Crystal record: PtPBr (P3m1)

The starting structure is that of PtSe2 (P-3m1), with Se replaced by equal parts of P and Br in one ordered arrangement.

The geometry is from PBE+D3(BJ) (GPAW, 500 eV cutoff) under symmetry constraints. Single-point runs followed with LDA (VASP).

Computing times, on virtual CPUs of a shared server
Method | k-points | One run
PBE+D3(BJ) (GPAW) | 12×12×6 | 36 s on 4 CPUs
LDA (VASP) | 12×12×6 | not given
One run is the wall time to compute the 3-atom cell from scratch, at fixed geometry with those k-points, plus any analysis of its bands, orbitals and charges, which differs between methods.

The density of states is a broadened average over interpolated bands, and can be 20% or more from the value at the Fermi level itself. Spin-orbit coupling is left out of the properties listed below, though the crystal holds Pt. The formation energy's elemental references include the Br2 molecule and orthorhombic P.

The crystal is trigonal (P3m1). Its primitive cell in fractional coordinates:
a, b, c = 3.509, 3.509, 5.899 Å; α, β, γ = 90°, 90°, 120°
P 0 0 0.7589
Br 0.6667 0.3333 0.2724
Pt 0.3333 0.6667 0.9687

Property | PBE+D3(BJ) | LDA
Band gap (eV) | 0.02 | 0.00
Formation energy (eV/atom) | −0.289 | n/a
Volume per atom (Å³) | 20.97 | n/a
Density of states at E_F (states/eV per atom) | n/a | 0.11